Relaxed structures: ZrTiNiSi3

Films of ZrTiNiSi3 with (010) faces were cut to different thicknesses. Each has the bulk's composition, and bare surfaces. Indices refer to the conventional cell of the ordered crystal (Amm2). The in-plane lattice was held at the bulk's, and all atoms relaxed.

The (010) surface of ZrTiNiSi3 (Amm2), 3.7 Å film, relaxed in PBEsol (VASP):
12
Lattice="13.2632 0 0 0 3.5946 0 0 0 14.8595" pbc="T T F"
Si 3.9 1.797 5.934
Ti 5.856 0 5.967
Si 13.03 0 6.396
Ni 11.839 1.797 6.984
Si 10.318 0 7.237
Zr 1.477 1.797 7.357
Zr 8.109 1.797 7.503
Si 3.687 0 7.622
Ni 5.208 1.797 7.875
Si 6.399 0 8.464
Ti 12.487 0 8.892
Si 10.532 1.797 8.926

The (010) surface of ZrTiNiSi3 (Amm2), 5.6 Å film, relaxed in PBEsol (VASP):
18
Lattice="13.2632 0 0 0 3.5946 0 0 0 16.719" pbc="T T F"
Si 0.326 0 6.393
Ti 5.489 0 6.382
Si 10.252 0 6.486
Zr 8.036 1.797 6.604
Ni 12.024 1.797 6.589
Si 3.683 1.797 6.659
Si 3.572 0 8.359
Si 7.107 0 8.359
Ti 12.044 0 8.359
Zr 1.298 1.797 8.359
Ni 5.584 1.797 8.359
Si 10.142 1.797 8.359
Si 3.683 1.797 10.059
Zr 8.036 1.797 10.115
Ni 12.024 1.797 10.13
Si 10.252 0 10.233
Si 0.326 0 10.326
Ti 5.489 0 10.337

The (010) surface of ZrTiNiSi3 (Amm2), 7.4 Å film, relaxed in PBEsol (VASP):
24
Lattice="13.2632 0 0 0 3.5946 0 0 0 18.5784" pbc="T T F"
Ti 5.726 0 6.426
Si 10.435 0 6.382
Zr 8.445 1.797 6.522
Si 12.909 0 6.632
Si 3.997 1.797 6.735
Ni 11.55 1.797 7.062
Ni 6.127 1.797 7.979
Si 3.161 0 8.088
Zr 1.061 1.797 8.126
Si 7.546 0 8.312
Si 9.986 1.797 8.715
Ti 11.901 0 9.048
Ti 5.27 0 9.531
Si 3.354 1.797 9.863
Si 0.914 0 10.267
Si 9.792 0 10.49
Zr 7.693 1.797 10.452
Ni 12.758 1.797 10.6
Ni 4.918 1.797 11.517
Si 10.628 1.797 11.844
Si 6.277 0 11.946
Zr 1.813 1.797 12.057
Si 3.803 0 12.196
Ti 12.357 0 12.152
